Relaxed structures: W3NbS7Se

The amount of Sb in W3NbS7Se was varied, by putting it in place of one S atom (site 5 of 7) in cells of 36 and 12 atoms. In each cell the atoms and the lattice relaxed.

W3NbS7Se (P3m1), relaxed in LDA (GPAW):
{"group": "P3m1", "cell": {"a": 3.174, "c": 24.19}, "sites": [["Nb", "1a", 0, 0, 0.3765], ["S", "1a", 0, 0, 0.1936], ["S", "1a", 0, 0, 0.5596], ["S", "1a", 0, 0, 0.687], ["S", "1c", "2/3", "1/3", 0.311], ["S", "1c", "2/3", "1/3", 0.4421], ["S", "1c", "2/3", "1/3", 0.8083], ["S", "1c", "2/3", "1/3", 0.9358], ["Se", "1a", 0, 0, 0.0601], ["W", "1a", 0, 0, 0.8721], ["W", "1c", "2/3", "1/3", 0.1306], ["W", "1c", "2/3", "1/3", 0.6233]]}

Sb substituting for S (site 5 of 7) in W3NbS7Se (P3m1), 4.76% Sb, relaxed in r2SCAN+D3(BJ) (VASP):
{"group": "P31m", "cell": {"a": 5.605, "c": 24.873}, "sites": [["Nb", "1a", 0, 0, 0.3736], ["Nb", "2b", "1/3", "2/3", 0.3743], ["S", "1a", 0, 0, 0.1903], ["S", "1a", 0, 0, 0.6874], ["S", "2b", "1/3", "2/3", 0.1903], ["S", "2b", "1/3", "2/3", 0.5671], ["S", "2b", "1/3", "2/3", 0.6911], ["S", "3c", 0, 0.6661, 0.3105], ["S", "3c", 0, 0.6666, 0.9346], ["S", "3c", 0, 0.667, 0.8109], ["S", "3c", 0, 0.6679, 0.4377], ["Sb", "1a", 0, 0, 0.548], ["Se", "1a", 0, 0, 0.0608], ["Se", "2b", "1/3", "2/3", 0.0608], ["W", "1a", 0, 0, 0.8728], ["W", "2b", "1/3", "2/3", 0.8727], ["W", "3c", 0, 0.6604, 0.6288], ["W", "3c", 0, 0.6667, 0.1291]]}

Sb substituting for S (site 5 of 7) in W3NbS7Se (P3m1), 4.76% Sb, relaxed in rev-vdW-DF2 (Quantum ESPRESSO):
{"group": "P31m", "cell": {"a": 5.602, "c": 24.917}, "sites": [["Nb", "1a", 0, 0, 0.6267], ["Nb", "2b", "1/3", "2/3", 0.6259], ["S", "1a", 0, 0, 0.3116], ["S", "1a", 0, 0, 0.8088], ["S", "2b", "1/3", "2/3", 0.3083], ["S", "2b", "1/3", "2/3", 0.4335], ["S", "2b", "1/3", "2/3", 0.8088], ["S", "3c", 0, 0.3323, 0.562], ["S", "3c", 0, 0.333, 0.1896], ["S", "3c", 0, 0.3334, 0.0647], ["S", "3c", 0, 0.3339, 0.6904], ["Sb", "1a", 0, 0, 0.4539], ["Se", "1a", 0, 0, 0.9396], ["Se", "2b", "1/3", "2/3", 0.9396], ["W", "1a", 0, 0, 0.1271], ["W", "2b", "1/3", "2/3", 0.1272], ["W", "3c", 0, 0.3333, 0.8706], ["W", "3c", 0, 0.3385, 0.3712]]}

Sb substituting for S (site 5 of 7) in W3NbS7Se (P3m1), 4.76% Sb, relaxed in LDA (SIESTA):
{"group": "P31m", "cell": {"a": 5.533, "c": 24.089}, "sites": [["Nb", "1a", 0, 0, 0.627], ["Nb", "2b", "1/3", "2/3", 0.6256], ["S", "1a", 0, 0, 0.3093], ["S", "1a", 0, 0, 0.8069], ["S", "2b", "1/3", "2/3", 0.3058], ["S", "2b", "1/3", "2/3", 0.4346], ["S", "2b", "1/3", "2/3", 0.8069], ["S", "3c", 0, 0.3317, 0.56], ["S", "3c", 0, 0.3329, 0.1919], ["S", "3c", 0, 0.3335, 0.0635], ["S", "3c", 0, 0.3346, 0.6922], ["Sb", "1a", 0, 0, 0.4561], ["Se", "1a", 0, 0, 0.9423], ["Se", "2b", "1/3", "2/3", 0.9422], ["W", "1a", 0, 0, 0.1277], ["W", "2b", "1/3", "2/3", 0.1278], ["W", "3c", 0, 0.3333, 0.8703], ["W", "3c", 0, 0.3393, 0.3704]]}

Sb substituting for S (site 5 of 7) in W3NbS7Se (P3m1), 14.3% Sb, relaxed in r2SCAN+D3(BJ) (VASP):
12
Lattice="3.2217 0 0 -1.6108 2.79 0 0 0 25.5337" pbc="T T T"
Se 0 0 1.56
W 1.611 0.93 3.263
S 0 0 4.792
S 1.611 0.93 7.8
Nb 0 0 9.384
S 1.611 0.93 10.977
Sb 0 0 14.089
W 1.611 0.93 16.305
S 0 0 17.803
S 1.611 0.93 20.867
W 0 0 22.409
S 1.611 0.93 23.953

Sb substituting for S (site 5 of 7) in W3NbS7Se (P3m1), 14.3% Sb, relaxed in rev-vdW-DF2 (Quantum ESPRESSO):
12
Lattice="3.224 0 0 -1.612 2.7921 0 0 0 25.53" pbc="T T T"
Se 0 0 1.551
W 1.612 0.931 3.274
S 0 0 4.819
S 1.612 0.931 7.794
Nb 0 0 9.394
S 1.612 0.931 11.004
Sb 0 0 14.047
W 1.612 0.931 16.284
S 0 0 17.804
S 1.612 0.931 20.844
W 0 0 22.403
S 1.612 0.931 23.963

Sb substituting for S (site 5 of 7) in W3NbS7Se (P3m1), 14.3% Sb, relaxed in LDA (GPAW):
12
Lattice="3.1729 0 0 -1.5865 2.7478 0 0 0 24.8664" pbc="T T T"
Se 0 0 1.494
W 1.586 0.916 3.2
S 0 0 4.727
S 1.586 0.916 7.583
Nb 0 0 9.168
S 1.586 0.916 10.761
Sb 0 0 13.634
W 1.586 0.916 15.845
S 0 0 17.342
S 1.586 0.916 20.273
W 0 0 21.814
S 1.586 0.916 23.357
